Hexagonal Co3Ni13 from first principles

This crystal was built from Mn3Ni13 (P-6m2) by replacing Mn by Co.

How was it computed?
We optimised the atoms and lattice with plane-wave PBEsol in our DFT code, keeping the symmetry. We then ran the hybrid HSE06 (our DFT code) and r2SCAN (VASP) on the result. For comparison we relaxed it with the machine-learned potential PET-OMat-S.

Computing times, on virtual CPUs of a shared AMD EPYC server
Method | k-points | One run
PBEsol (our DFT code) | 7×7×4 | 3.1 min on 1 CPU
r2SCAN (VASP) | 7×7×4 | not given
HSE06 (our DFT code) | 7×7×4 | 3 min on 16 CPUs
PET-OMat-S | n/a | under 1 s on 1 CPU
PBEsol+DMFT (w2dynamics) | 8×8×4 | not given
One run is the wall time to compute the 16-atom cell from scratch, at fixed geometry with those k-points, plus any analysis of its bands, orbitals and charges, which differs between methods. DMFT's k-points and times are for primitive cells, which can have fewer atoms, and one run covers its bands and all the iterations of its loop.

HSE06 tends to make a metal's bands too wide and its moments too large, so a GGA is often nearer to measurement. The density of states is a broadened average over interpolated bands, and can be 20% or more from the value at the Fermi level itself. The spins were started parallel, and another order may lie lower.

Where are the atoms?
{"space_group": "P-6m2 (No. 187)", "abc_angstrom": [4.902, 4.902, 8.005], "angles": [90, 90, 120], "sites": [["Co", "1e", 0.6667, 0.3333, 0], ["Co", "2g", 0, 0, 0.2504], ["Ni", "1d", 0.3333, 0.6667, 0.5], ["Ni", "3j", 0.1668, 0.3335, 0], ["Ni", "3k", 0.3339, 0.1669, 0.5], ["Ni", "6n", 0.5006, 0.0013, 0.2488]]}

What does the calculation predict?
Formation energy (eV/atom): PBEsol gives 0.011, PET-OMat-S gives 0.008
Spin moment per atom (μB): PBEsol gives 0.86, HSE06 gives 0.99, r2SCAN gives 0.95
Volume per atom (Å³): PBEsol gives 10.41, PET-OMat-S gives 10.79
Bulk modulus (GPa): PET-OMat-S gives 197
Density of states within 0.4 eV of E_F (states/eV per atom): PBEsol gives 1.38, HSE06 gives 0.30, r2SCAN gives 1.21

It has no band gap in PBEsol, and the states at the Fermi level are mainly Ni d and Co d. It has none in HSE06 either. Dynamical mean-field theory (PBEsol+DMFT in w2dynamics; U = 7.3 eV and J = 0.88 eV on Co d; U = 8.5 eV and J = 0.93 eV on Ni d) describes the paramagnet at 600 K. Such results depend on U and J. The paramagnet is a metal whose quasiparticles are damped, so its mass enhancement is rough. It has a mass enhancement of 2.6 and unscreened d moments of up to 1.4 μB.

What is known of its stability?
At 0 K, PET-OMat-S finds no imaginary vibration in a supercell of 64 atoms.